Relaxed structures: WMoS4

Sheets with different numbers of (100) layers were taken from layered WMoS4, stacked as in the bulk. Indices refer to the conventional cell of the ordered crystal (Cm). On the hexagonal axes of the simpler crystal in which Mo and W aren't told apart, (100) is of the type {0001}. Each sheet stands free in vacuum, and its atoms and in-plane lattice relaxed.

WMoS4 (Cm), relaxed in rev-vdW-DF2 (Quantum ESPRESSO):
{"group": "Cm", "cell": {"a": 12.476, "b": 3.175, "c": 5.499, "beta": 98.46}, "sites": [["Mo", "2a", 0.001, 0.5, 0.5013], ["S", "2a", 0.1283, 0.5, 0.2092], ["S", "2a", 0.1285, 0, 0.7098], ["S", "2a", 0.3736, 0.5, 0.6248], ["S", "2a", 0.3737, 0, 0.1243], ["W", "2a", 0.001, 0, 0.9993]]}

WMoS4 (Cm), relaxed in HSE06+D3 (VASP):
{"group": "Cm", "cell": {"a": 12.653, "b": 3.141, "c": 5.442, "beta": 98.28}, "sites": [["Mo", "2a", 0.499, 0, 0.4987], ["S", "2a", 0.1228, 0, 0.3743], ["S", "2a", 0.1228, 0.5, 0.8745], ["S", "2a", 0.3751, 0, 0.7915], ["S", "2a", 0.3751, 0.5, 0.2915], ["W", "2a", 0.499, 0.5, 0.0007]]}

WMoS4 (Cm), relaxed in LDA (SIESTA):
{"group": "Cm", "cell": {"a": 12.032, "b": 3.135, "c": 5.43, "beta": 98.7}, "sites": [["Mo", "2a", 0.499, 0, 0.4987], ["S", "2a", 0.1304, 0.5, 0.8773], ["S", "2a", 0.1305, 0, 0.3768], ["S", "2a", 0.3674, 0.5, 0.2886], ["S", "2a", 0.3676, 0, 0.7892], ["W", "2a", 0.499, 0.5, 0.0007]]}

A sheet of WMoS4 (Cm), 1 layer, relaxed in rev-vdW-DF2 (Quantum ESPRESSO):
6
Lattice="5.4918 0 0 0 3.1703 0 0 0 16.1431" pbc="T T F"
S 3.663 0 6.498
S 0.914 1.585 6.499
W 5.486 0 8.071
Mo 2.751 1.585 8.071
S 3.663 0 9.644
S 0.914 1.585 9.643

A sheet of WMoS4 (Cm), 1 layer, relaxed in HSE06+D3 (VASP):
6
Lattice="5.4447 0 0 0 3.1421 0 0 0 16.1431" pbc="T T F"
S 3.63 0 6.518
S 0.907 1.571 6.517
W 5.439 0 8.071
Mo 2.727 1.571 8.071
S 3.63 0 9.624
S 0.907 1.571 9.625

A sheet of WMoS4 (Cm), 1 layer, relaxed in LDA (SIESTA):
6
Lattice="5.4198 0 0 0 3.1291 0 0 0 16.1431" pbc="T T F"
S 3.614 0 6.504
S 0.902 1.565 6.506
W 5.414 0 8.071
Mo 2.715 1.565 8.071
S 3.614 0 9.638
S 0.902 1.565 9.636

A sheet of WMoS4 (Cm), 2 layers, relaxed in rev-vdW-DF2 (Quantum ESPRESSO):
12
Lattice="5.4954 0 0 0 3.1723 0 0 0 22.2966" pbc="T T F"
S 3.665 0 6.485
S 0.914 1.586 6.486
W 5.489 0 8.057
Mo 2.752 1.586 8.057
S 3.665 0 9.631
S 0.914 1.586 9.629
S 5.493 0 12.666
S 2.748 1.586 12.665
Mo 1.836 0 14.238
W 4.573 1.586 14.238
S 5.493 0 15.81
S 2.748 1.586 15.811

A sheet of WMoS4 (Cm), 2 layers, relaxed in HSE06+D3 (VASP):
12
Lattice="5.4439 0 0 0 3.1418 0 0 0 22.2966" pbc="T T F"
S 3.629 0 6.437
S 0.907 1.571 6.436
W 5.438 0 7.99
Mo 2.727 1.571 7.99
S 3.629 0 9.541
S 0.907 1.571 9.542
S 5.442 0 12.754
S 2.721 1.571 12.754
Mo 1.818 0 14.305
W 4.53 1.571 14.306
S 5.443 0 15.859
S 2.721 1.571 15.858

A sheet of WMoS4 (Cm), 2 layers, relaxed in LDA (SIESTA):
12
Lattice="5.4247 0 0 0 3.1321 0 0 0 22.2966" pbc="T T F"
S 3.618 0 6.611
S 0.903 1.566 6.612
W 5.419 0 8.176
Mo 2.717 1.566 8.176
S 3.618 0 9.742
S 0.903 1.566 9.74
S 5.422 0 12.555
S 2.712 1.566 12.554
Mo 1.811 0 14.119
W 4.514 1.566 14.118
S 5.422 0 15.683
S 2.712 1.566 15.685
